Relaxed structures: Zr3HfO8

Hydrostatic pressure was applied to Zr3HfO8. The atoms and the lattice relaxed at each pressure.

Zr3HfO8 (P4/mmm), unstable to distortion according to a learned potential, relaxed in r2SCAN+SOC (our DFT code):
{"group": "P4/mmm", "cell": {"a": 3.593, "c": 10.163}, "sites": [["Hf", "1a", 0, 0, 0], ["O", "4i", 0, 0.5, 0.124], ["O", "4i", 0, 0.5, 0.3747], ["Zr", "1b", 0, 0, 0.5], ["Zr", "2h", 0.5, 0.5, 0.2495]]}

Zr3HfO8 (P4/mmm), at 1.5 GPa, relaxed in r2SCAN (our DFT code):
{"group": "P4/mmm", "cell": {"a": 3.586, "c": 10.144}, "sites": [["Hf", "1a", 0, 0, 0], ["O", "4i", 0, 0.5, 0.124], ["O", "4i", 0, 0.5, 0.3747], ["Zr", "1b", 0, 0, 0.5], ["Zr", "2h", 0.5, 0.5, 0.2495]]}

Zr3HfO8 (P4/mmm), at 1.5 GPa, relaxed in LDA (Quantum ESPRESSO):
{"group": "P4/mmm", "cell": {"a": 3.544, "c": 10.024}, "sites": [["Hf", "1a", 0, 0, 0], ["O", "4i", 0, 0.5, 0.124], ["O", "4i", 0, 0.5, 0.3747], ["Zr", "1b", 0, 0, 0.5], ["Zr", "2h", 0.5, 0.5, 0.2495]]}

Zr3HfO8 (P4/mmm), at 1.5 GPa, relaxed in r2SCAN+SOC (our DFT code):
{"group": "P4/mmm", "cell": {"a": 3.586, "c": 10.143}, "sites": [["Hf", "1a", 0, 0, 0], ["O", "4i", 0, 0.5, 0.124], ["O", "4i", 0, 0.5, 0.3747], ["Zr", "1b", 0, 0, 0.5], ["Zr", "2h", 0.5, 0.5, 0.2495]]}

Zr3HfO8 (P4/mmm), at 3 GPa, relaxed in r2SCAN (our DFT code):
{"group": "P4/mmm", "cell": {"a": 3.58, "c": 10.125}, "sites": [["Hf", "1a", 0, 0, 0], ["O", "4i", 0, 0.5, 0.124], ["O", "4i", 0, 0.5, 0.3747], ["Zr", "1b", 0, 0, 0.5], ["Zr", "2h", 0.5, 0.5, 0.2495]]}

Zr3HfO8 (P4/mmm), at 3 GPa, relaxed in LDA (Quantum ESPRESSO):
{"group": "P4/mmm", "cell": {"a": 3.537, "c": 10.006}, "sites": [["Hf", "1a", 0, 0, 0], ["O", "4i", 0, 0.5, 0.124], ["O", "4i", 0, 0.5, 0.3747], ["Zr", "1b", 0, 0, 0.5], ["Zr", "2h", 0.5, 0.5, 0.2495]]}

Zr3HfO8 (P4/mmm), at 3 GPa, relaxed in r2SCAN+SOC (our DFT code):
{"group": "P4/mmm", "cell": {"a": 3.579, "c": 10.125}, "sites": [["Hf", "1a", 0, 0, 0], ["O", "4i", 0, 0.5, 0.124], ["O", "4i", 0, 0.5, 0.3747], ["Zr", "1b", 0, 0, 0.5], ["Zr", "2h", 0.5, 0.5, 0.2495]]}

Zr3HfO8 (P4/mmm), at 4.5 GPa, relaxed in r2SCAN (our DFT code):
{"group": "P4/mmm", "cell": {"a": 3.573, "c": 10.107}, "sites": [["Hf", "1a", 0, 0, 0], ["O", "4i", 0, 0.5, 0.124], ["O", "4i", 0, 0.5, 0.3747], ["Zr", "1b", 0, 0, 0.5], ["Zr", "2h", 0.5, 0.5, 0.2495]]}

Zr3HfO8 (P4/mmm), at 4.5 GPa, relaxed in LDA (Quantum ESPRESSO):
{"group": "P4/mmm", "cell": {"a": 3.531, "c": 9.989}, "sites": [["Hf", "1a", 0, 0, 0], ["O", "4i", 0, 0.5, 0.124], ["O", "4i", 0, 0.5, 0.3747], ["Zr", "1b", 0, 0, 0.5], ["Zr", "2h", 0.5, 0.5, 0.2495]]}

Zr3HfO8 (P4/mmm), at 4.5 GPa, relaxed in r2SCAN+SOC (our DFT code):
{"group": "P4/mmm", "cell": {"a": 3.573, "c": 10.106}, "sites": [["Hf", "1a", 0, 0, 0], ["O", "4i", 0, 0.5, 0.124], ["O", "4i", 0, 0.5, 0.3747], ["Zr", "1b", 0, 0, 0.5], ["Zr", "2h", 0.5, 0.5, 0.2495]]}

Zr3HfO8 (P4/mmm), at 6 GPa, relaxed in r2SCAN (our DFT code):
{"group": "P4/mmm", "cell": {"a": 3.567, "c": 10.089}, "sites": [["Hf", "1a", 0, 0, 0], ["O", "4i", 0, 0.5, 0.124], ["O", "4i", 0, 0.5, 0.3747], ["Zr", "1b", 0, 0, 0.5], ["Zr", "2h", 0.5, 0.5, 0.2495]]}

Zr3HfO8 (P4/mmm), at 6 GPa, relaxed in LDA (Quantum ESPRESSO):
{"group": "P4/mmm", "cell": {"a": 3.525, "c": 9.972}, "sites": [["Hf", "1a", 0, 0, 0], ["O", "4i", 0, 0.5, 0.124], ["O", "4i", 0, 0.5, 0.3747], ["Zr", "1b", 0, 0, 0.5], ["Zr", "2h", 0.5, 0.5, 0.2495]]}

Zr3HfO8 (P4/mmm), at 6 GPa, relaxed in r2SCAN+SOC (our DFT code):
{"group": "P4/mmm", "cell": {"a": 3.567, "c": 10.088}, "sites": [["Hf", "1a", 0, 0, 0], ["O", "4i", 0, 0.5, 0.124], ["O", "4i", 0, 0.5, 0.3747], ["Zr", "1b", 0, 0, 0.5], ["Zr", "2h", 0.5, 0.5, 0.2495]]}
